Orthorhombic In2Ga2NSb3 from first principles

This crystal was built from In2Al2NSb3 (Pmm2; itself made from InSb by substitution) by replacing Al by Ga.

Our DFT code relaxed the cell in r2SCAN, with our DFT code's soft PAW datasets, plane waves to 500 eV, Gaussian smearing of 0.1 eV. A copy was also relaxed with the hybrid HSE06 (our DFT code), PBEsol (our DFT code) and the machine-learned potential PET-OMat-S.

Computing times, on virtual CPUs of a shared AMD EPYC server
Method | k-points | One run
r2SCAN (our DFT code) | 9×4×6 | 2.3 min on 1 CPU
PBEsol (our DFT code) | 9×4×6 | 86 s on 1 CPU
r2SCAN+SOC (our DFT code) | 9×4×6 | 2.2 min on 2 CPUs
rMS-RPBEl (VASP) | 9×4×6 | not given
HSE06 (our DFT code) | 9×4×6 | 56 s on 8 CPUs
PET-OMat-S | n/a | under 1 s on 1 CPU
One run is the wall time to compute the 8-atom cell from scratch, at fixed geometry with those k-points, plus any analysis of its bands, orbitals and charges, which differs between methods.

A machine-learned potential finds that this structure, once disturbed, distorts and gains at least 55 meV per atom.

{"space_group": "Pmm2 (No. 25)", "abc_angstrom": [4.145, 8.583, 5.902], "angles": [90, 90, 90], "sites": [["N", "1c", 0.5, 0, 0.762], ["Ga", "1a", 0, 0, 0.9132], ["Ga", "1b", 0, 0.5, 0.0337], ["In", "2h", 0.5, 0.2032, 0.5407], ["Sb", "2g", 0, 0.2263, 0.2241], ["Sb", "1d", 0.5, 0.5, 0.7614]]}

In has 1 N at 2.18 and 3 Sb at 2.80 to 2.86 Å.

At 0 K, r2SCAN finds it unstable, with imaginary vibration at the zone centre (down to 151i cm⁻¹), though PBEsol finds no imaginary vibration at the zone centre.

Property | Method and value
Formation energy (eV/atom) | r2SCAN gives −0.001, HSE06 gives 0.044, PBEsol gives 0.087, PET-OMat-S gives 0.072
Volume per atom (Å³) | r2SCAN gives 26.24, HSE06 gives 26.17, PBEsol gives 25.76, PET-OMat-S gives 27.22
Bulk modulus (GPa) | PBEsol gives 55
Shear modulus (GPa) | PBEsol gives 22
Debye temperature from elasticity (K) | PBEsol gives 217

It has no band gap in r2SCAN. It has none in HSE06 either.